Relaxed structures: KCdSb

Films of KCdSb with (100) faces were cut to different thicknesses. Each has the bulk's composition, and bare surfaces. Indices refer to the conventional cell of the ordered crystal (P4/nmm). The in-plane lattice was held at the bulk's, and all atoms relaxed.

KCdSb (P4/nmm), relaxed in RPBE (SIESTA):
{"group": "P4/nmm", "origin": 2, "cell": {"a": 4.957, "c": 8.494}, "sites": [["Cd", "2a", 0.25, 0.75, 0], ["K", "2c", 0.25, 0.25, 0.3381], ["Sb", "2c", 0.25, 0.25, 0.7898]]}

The (100) surface of KCdSb (P4/nmm), 4.8 Å film, relaxed in PBEsol (VASP):
6
Lattice="4.776 0 0 0 8.1929 0 0 0 15.3878" pbc="T T F"
K 2.388 5.277 6.264
Sb 2.388 1.849 6.708
Cd 0 0.35 6.756
Cd 2.388 7.843 8.632
Sb 0 6.343 8.679
K 0 2.916 9.124

The (100) surface of KCdSb (P4/nmm), 4.8 Å film, relaxed in RPBE (SIESTA):
6
Lattice="4.957 0 0 0 8.4932 0 0 0 15.3878" pbc="T T F"
K 2.479 5.475 6.301
Sb 2.479 1.881 6.649
Cd 0 0.317 6.686
Sb 0 6.612 8.739
Cd 2.479 8.176 8.702
K 0 3.018 9.087

The (100) surface of KCdSb (P4/nmm), 7.2 Å film, relaxed in PBEsol (VASP):
9
Lattice="4.776 0 0 0 8.1929 0 0 0 17.7756" pbc="T T F"
Sb 2.388 1.507 6.287
K 2.388 5.443 6.42
Cd 0 0.173 6.746
Cd 2.388 0.094 8.888
K 0 2.854 8.888
Sb 0 6.328 8.888
Cd 0 0.173 11.03
K 2.388 5.443 11.355
Sb 2.388 1.507 11.489

The (100) surface of KCdSb (P4/nmm), 7.2 Å film, relaxed in RPBE (SIESTA):
9
Lattice="4.957 0 0 0 8.4932 0 0 0 17.7756" pbc="T T F"
Sb 2.479 1.529 6.185
K 2.479 5.695 6.392
Cd 0 0.155 6.651
Cd 2.479 0.135 8.888
K 0 2.942 8.888
Sb 0 6.549 8.888
Cd 0 0.155 11.125
K 2.479 5.695 11.384
Sb 2.479 1.529 11.591

The (100) surface of KCdSb (P4/nmm), 9.6 Å film, relaxed in PBEsol (VASP):
12
Lattice="4.776 0 0 0 8.1929 0 0 0 20.1635" pbc="T T F"
K 2.388 5.472 6.396
Sb 2.388 1.739 6.5
Cd 0 0.314 6.705
Sb 0 6.454 8.774
Cd 2.388 0.073 8.92
K 0 2.884 8.996
K 2.388 5.309 11.167
Cd 0 8.12 11.244
Sb 2.388 1.739 11.389
Cd 2.388 7.879 13.458
Sb 0 6.454 13.663
K 0 2.721 13.767

The (100) surface of KCdSb (P4/nmm), 9.6 Å film, relaxed in RPBE (SIESTA):
12
Lattice="4.957 0 0 0 8.4932 0 0 0 20.1635" pbc="T T F"
K 2.479 5.677 6.321
Sb 2.479 1.777 6.353
Cd 0 0.304 6.553
Sb 0 6.695 8.722
Cd 2.479 0.086 8.856
K 0 2.955 8.956
K 2.479 5.538 11.208
Cd 0 8.408 11.308
Sb 2.479 1.798 11.441
Cd 2.479 8.189 13.61
K 0 2.816 13.843
Sb 0 6.716 13.81

The (100) surface of KCdSb (P4/nmm), 11.9 Å film, relaxed in PBEsol (VASP):
15
Lattice="4.776 0 0 0 8.1929 0 0 0 22.5513" pbc="T T F"
Sb 2.388 1.593 6.369
K 2.388 5.422 6.411
Cd 0 0.206 6.725
Cd 2.388 0.022 8.865
K 0 2.827 8.914
Sb 0 6.379 8.858
Sb 2.388 1.669 11.276
K 2.388 5.379 11.276
Cd 0 8.155 11.276
K 0 2.827 13.638
Cd 2.388 0.022 13.686
Sb 0 6.379 13.693
Cd 0 0.206 15.826
K 2.388 5.422 16.14
Sb 2.388 1.593 16.182

The (100) surface of KCdSb (P4/nmm), 11.9 Å film, relaxed in RPBE (SIESTA):
15
Lattice="4.957 0 0 0 8.4932 0 0 0 22.5513" pbc="T T F"
Sb 2.479 1.624 6.183
K 2.479 5.654 6.29
Cd 0 0.191 6.531
Cd 2.479 0.038 8.771
K 0 2.91 8.819
Sb 0 6.616 8.766
Sb 2.479 1.723 11.276
K 2.479 5.613 11.276
Cd 0 8.461 11.276
K 0 2.91 13.732
Cd 2.479 0.038 13.78
Sb 0 6.616 13.785
Cd 0 0.191 16.02
K 2.479 5.654 16.261
Sb 2.479 1.624 16.369
